Relaxed structures: HfZr2NbN4

Films of HfZr2NbN4 with (11-20) faces were cut to different thicknesses. Each has the bulk's composition, and bare surfaces. The in-plane lattice was held at the bulk's, and all atoms relaxed.

The (11-20) surface of HfZr2NbN4 (P-6m2), 4.6 Å film, relaxed in PBEsol (Quantum ESPRESSO):
24
Lattice="10.8995 0 0 0 5.3622 0 0 0 16.0957" pbc="T T F"
Zr 2.661 0.629 6.545
Zr 8.239 0.629 6.545
Hf 5.45 2.954 6.574
N 1.304 4.482 6.638
N 4.076 4.454 6.589
N 6.823 4.454 6.589
N 9.596 4.482 6.638
Nb 0 2.971 6.711
Hf 5.45 0.051 8.048
Nb 0 0.156 8.048
N 1.363 1.766 8.048
N 4.102 1.762 8.048
N 6.798 1.762 8.048
N 9.536 1.766 8.048
Zr 2.715 3.488 8.048
Zr 8.185 3.488 8.048
Nb 0 2.971 9.384
Hf 5.45 2.954 9.521
N 1.304 4.482 9.457
N 4.076 4.454 9.507
N 6.823 4.454 9.507
N 9.596 4.482 9.457
Zr 2.661 0.629 9.55
Zr 8.239 0.629 9.55

The (11-20) surface of HfZr2NbN4 (P-6m2), 6.2 Å film, relaxed in PBEsol (Quantum ESPRESSO):
32
Lattice="10.8995 0 0 0 5.3622 0 0 0 17.6435" pbc="T T F"
Zr 2.679 0.633 6.52
Zr 8.221 0.633 6.52
Hf 5.45 2.935 6.573
N 4.074 4.473 6.613
N 6.826 4.473 6.613
Nb 0 2.956 6.722
N 1.303 4.472 6.673
N 9.597 4.472 6.673
N 4.093 1.774 7.902
N 6.807 1.774 7.902
Hf 5.45 0.046 8.027
N 1.319 1.783 7.989
N 9.58 1.783 7.989
Nb 0 0.083 8.066
Zr 2.725 3.518 8.051
Zr 8.174 3.518 8.051
Zr 2.725 0.837 9.592
Zr 8.174 0.837 9.592
Hf 5.45 2.727 9.617
Nb 0 2.764 9.577
N 1.319 4.464 9.654
N 4.093 4.455 9.741
N 6.807 4.455 9.741
N 9.58 4.464 9.654
Nb 0 0.275 10.922
N 1.303 1.791 10.97
N 4.074 1.792 11.03
N 6.826 1.792 11.03
N 9.597 1.791 10.97
Hf 5.45 0.253 11.071
Zr 2.679 3.314 11.124
Zr 8.221 3.314 11.124

The (11-20) surface of HfZr2NbN4 (P-6m2), 7.7 Å film, relaxed in PBEsol (Quantum ESPRESSO):
40
Lattice="10.8995 0 0 0 5.3622 0 0 0 19.1914" pbc="T T F"
Zr 2.663 0.642 6.509
Zr 8.237 0.642 6.509
Hf 5.45 2.933 6.546
N 4.062 4.471 6.584
N 6.837 4.471 6.584
Nb 0 2.93 6.721
N 1.281 4.48 6.673
N 9.618 4.48 6.673
N 4.094 1.78 7.912
N 6.805 1.78 7.912
Hf 5.45 0.022 8.017
N 1.32 1.786 8.042
N 9.58 1.786 8.042
Zr 2.729 3.536 8.023
Zr 8.17 3.536 8.023
Nb 0 0.068 8.093
Zr 2.741 0.859 9.596
Zr 8.158 0.859 9.596
Nb 0 2.704 9.596
Hf 5.45 2.695 9.596
N 1.312 4.481 9.596
N 4.104 4.453 9.596
N 6.795 4.453 9.596
N 9.588 4.481 9.596
Nb 0 0.068 11.098
N 1.32 1.786 11.149
N 9.58 1.786 11.149
Hf 5.45 0.022 11.175
Zr 2.729 3.536 11.168
Zr 8.17 3.536 11.168
N 4.094 1.78 11.279
N 6.805 1.78 11.279
Nb 0 2.93 12.47
N 1.281 4.48 12.518
N 9.618 4.48 12.518
Hf 5.45 2.933 12.645
N 4.062 4.471 12.608
N 6.837 4.471 12.608
Zr 2.663 0.642 12.683
Zr 8.237 0.642 12.683
